Relaxed structures: Fe3C

Biaxial strain was applied to Fe3C in the (001) plane. Positive strain is tensile. The atoms and the rest of the lattice relaxed, so that the only stress is the imposed one.

Fe3C (Pnma), -0.8% biaxial strain in the (001) plane, spin-polarized, relaxed in PBEsol (VASP):
{"group": "Pnma", "cell": {"a": 4.911, "b": 6.614, "c": 4.418}, "sites": [["C", "4c", 0.1209, 0.75, 0.5638], ["Fe", "4c", 0.0347, 0.25, 0.8396], ["Fe", "8d", 0.18, 0.0672, 0.3338]]}

Fe3C (Pnma), -1.6% biaxial strain in the (001) plane, spin-polarized, relaxed in PBEsol (VASP):
{"group": "Pnma", "cell": {"a": 4.871, "b": 6.561, "c": 4.458}, "sites": [["C", "4c", 0.1222, 0.75, 0.5609], ["Fe", "4c", 0.0335, 0.25, 0.8398], ["Fe", "8d", 0.181, 0.0669, 0.3348]]}

Fe3C (Pnma), -2.4% biaxial strain in the (001) plane, spin-polarized, relaxed in PBEsol (VASP):
{"group": "Pnma", "cell": {"a": 4.832, "b": 6.508, "c": 4.496}, "sites": [["C", "4c", 0.1232, 0.75, 0.5583], ["Fe", "4c", 0.0322, 0.25, 0.8402], ["Fe", "8d", 0.1821, 0.0666, 0.3357]]}

Fe3C (Pnma), -2.4% biaxial strain in the (001) plane, other dimensions held, spin-polarized, relaxed in PBEsol (VASP):
{"group": "Pnma", "cell": {"a": 4.832, "b": 6.508, "c": 4.379}, "sites": [["C", "4c", 0.1202, 0.75, 0.5622], ["Fe", "4c", 0.0321, 0.25, 0.843], ["Fe", "8d", 0.1825, 0.0659, 0.3357]]}
